Relaxed structures: YSc3InN5

Biaxial strain was applied to YSc3InN5 in the (010) plane. Positive strain is tensile. Indices refer to the conventional cell of the ordered crystal (Cm). The atoms and the rest of the lattice relaxed, so that the only stress is the imposed one.

YSc3InN5 (Cm), -0.5% biaxial strain in the (010) plane, relaxed in PBEsol (VASP):
{"group": "Cm", "cell": {"a": 10.723, "b": 3.264, "c": 7.89, "beta": 119.51}, "sites": [["In", "2a", 0.0988, 0.5, 0.3956], ["N", "2a", 0.0961, 0.5, 0.9067], ["N", "2a", 0.2057, 0, 0.2952], ["N", "2a", 0.3099, 0.5, 0.7026], ["N", "2a", 0.4004, 0, 0.1009], ["N", "2a", 0.4892, 0.5, 0.4976], ["Sc", "2a", 0.0024, 0, 0.0032], ["Sc", "2a", 0.3, 0.5, 0.2031], ["Sc", "2a", 0.3979, 0, 0.5964], ["Y", "2a", 0.1996, 0, 0.7987]]}

YSc3InN5 (Cm), -1% biaxial strain in the (010) plane, relaxed in PBEsol (VASP):
{"group": "Cm", "cell": {"a": 10.669, "b": 3.274, "c": 7.85, "beta": 119.51}, "sites": [["In", "2a", 0.099, 0.5, 0.396], ["N", "2a", 0.096, 0.5, 0.9065], ["N", "2a", 0.2057, 0, 0.2951], ["N", "2a", 0.3097, 0.5, 0.7026], ["N", "2a", 0.4006, 0, 0.1011], ["N", "2a", 0.489, 0.5, 0.4976], ["Sc", "2a", 0.0023, 0, 0.0033], ["Sc", "2a", 0.2998, 0.5, 0.2029], ["Sc", "2a", 0.3982, 0, 0.5964], ["Y", "2a", 0.1996, 0, 0.7987]]}

YSc3InN5 (Cm), -1.5% biaxial strain in the (010) plane, relaxed in PBEsol (VASP):
{"group": "Cm", "cell": {"a": 10.615, "b": 3.283, "c": 7.81, "beta": 119.51}, "sites": [["In", "2a", 0.0993, 0.5, 0.3963], ["N", "2a", 0.0959, 0.5, 0.9062], ["N", "2a", 0.2058, 0, 0.2949], ["N", "2a", 0.3096, 0.5, 0.7026], ["N", "2a", 0.4009, 0, 0.1013], ["N", "2a", 0.4888, 0.5, 0.4975], ["Sc", "2a", 0.0022, 0, 0.0033], ["Sc", "2a", 0.2996, 0.5, 0.2027], ["Sc", "2a", 0.3984, 0, 0.5963], ["Y", "2a", 0.1996, 0, 0.7986]]}

YSc3InN5 (Cm), -1.5% biaxial strain in the (010) plane, other dimensions held, relaxed in PBEsol (VASP):
{"group": "Cm", "cell": {"a": 10.615, "b": 3.256, "c": 7.81, "beta": 119.51}, "sites": [["In", "2a", 0.0992, 0.5, 0.3962], ["N", "2a", 0.0959, 0.5, 0.9065], ["N", "2a", 0.2057, 0, 0.2951], ["N", "2a", 0.3099, 0.5, 0.7027], ["N", "2a", 0.4006, 0, 0.1011], ["N", "2a", 0.4891, 0.5, 0.4974], ["Sc", "2a", 0.0022, 0, 0.0034], ["Sc", "2a", 0.2997, 0.5, 0.2026], ["Sc", "2a", 0.3983, 0, 0.5964], ["Y", "2a", 0.1995, 0, 0.7985]]}
